Trigonal Al8N5P3 from first principles

Al8N5P3 was modelled from Ga8N5P3 (P3m1; itself made from GaN by substitution) by replacing Ga by Al.

How was it computed?
We optimised the atoms and lattice with plane-wave PBE in VASP, keeping the symmetry. For comparison we relaxed it with the machine-learned potential PET-OMat-S.

Computing times, on virtual CPUs of a shared server
Method | k-points | One run
PBE (VASP) | 11×11×2 | 3.5 min on 2 CPUs
PET-OMat-S | n/a | under 1 s on 1 CPU
One run is the wall time to compute the 16-atom cell from scratch, at fixed geometry with those k-points, plus any analysis of its bands, orbitals and charges, which differs between methods.

The density of states is a broadened average over interpolated bands, and can be 20% or more from the value at the Fermi level itself. The formation energy's elemental references include orthorhombic P.

What does the calculation predict?
Property | PBE | PET-OMat-S
Formation energy (eV/atom) | −0.824 | −0.868
Volume per atom (Å³) | 13.90 | 13.81
Bulk modulus (GPa) | n/a | 123
Density of states within 0.4 eV of E_F (states/eV per atom) | 0.05 | n/a

It has no band gap in PBE.

What is known of its stability?
At 0 K, PET-OMat-S finds no imaginary vibration in a supercell of 64 atoms.

Where are the atoms?
The crystal is trigonal (P3m1). Its primitive cell in extended XYZ format, in Å:
16
Lattice="1.6974 2.94 0 -3.3948 0 0 0 0 22.2835" pbc="T T T"
N 0 1.96 1.306
N 0 0 16.437
N 0 1.96 14.043
N 0 0 21.208
N 0 1.96 18.825
P 0 0 4.176
P 0 0 11.05
P 0 1.96 7.62
Al 0 0 1.779
Al 0 1.96 5.269
Al 0 0 8.698
Al 0 1.96 12.13
Al 0 0 14.533
Al 0 1.96 16.921
Al 0 0 19.303
Al 0 1.96 21.684